Relaxed structures: Cs2NaErF6

In Cs2NaErF6, one Cs atom in 6 was replaced by K, Rb or Ba. All runs used one cell of 30 atoms, in which the atoms and the lattice relaxed.

Cs2NaErF6 (I4/mmm), spin-polarized, not the ground state, relaxed in PBEsol:
{"group": "I4/mmm", "cell": {"a": 6.361, "c": 8.988}, "sites": [["Cs", "4d", 0, 0.5, 0.25], ["Er", "2b", 0, 0, 0.5], ["F", "4e", 0, 0, 0.26], ["F", "8h", 0.2403, 0.2403, 0.5], ["Na", "2a", 0, 0, 0]]}

Cs2NaErF6 (I4/mmm), spin-polarized, not the ground state, relaxed in r2SCAN:
{"group": "I4/mmm", "cell": {"a": 6.366, "c": 8.999}, "sites": [["Cs", "4d", 0, 0.5, 0.25], ["Er", "2b", 0, 0, 0.5], ["F", "4e", 0, 0, 0.26], ["F", "8h", 0.2402, 0.2402, 0.5], ["Na", "2a", 0, 0, 0]]}

K substituting for Cs in Cs2NaErF6 (I4/mmm), 1 in 6, spin-polarized, not the ground state, relaxed in PBEsol:
{"group": "I-4m2", "cell": {"a": 6.333, "c": 26.873}, "sites": [["Cs", "2d", 0, 0.5, 0.75], ["Cs", "4f", 0, 0.5, 0.0844], ["Cs", "4f", 0, 0.5, 0.5837], ["Er", "2b", 0, 0, 0.5], ["Er", "4e", 0, 0, 0.1681], ["F", "4e", 0, 0, 0.0873], ["F", "4e", 0, 0, 0.2481], ["F", "4e", 0, 0, 0.4198], ["F", "8g", 0.2412, 0.2412, 0.5], ["F", "16j", 0.2372, 0.244, 0.1687], ["K", "2c", 0, 0.5, 0.25], ["Na", "2a", 0, 0, 0], ["Na", "4e", 0, 0, 0.3326]]}
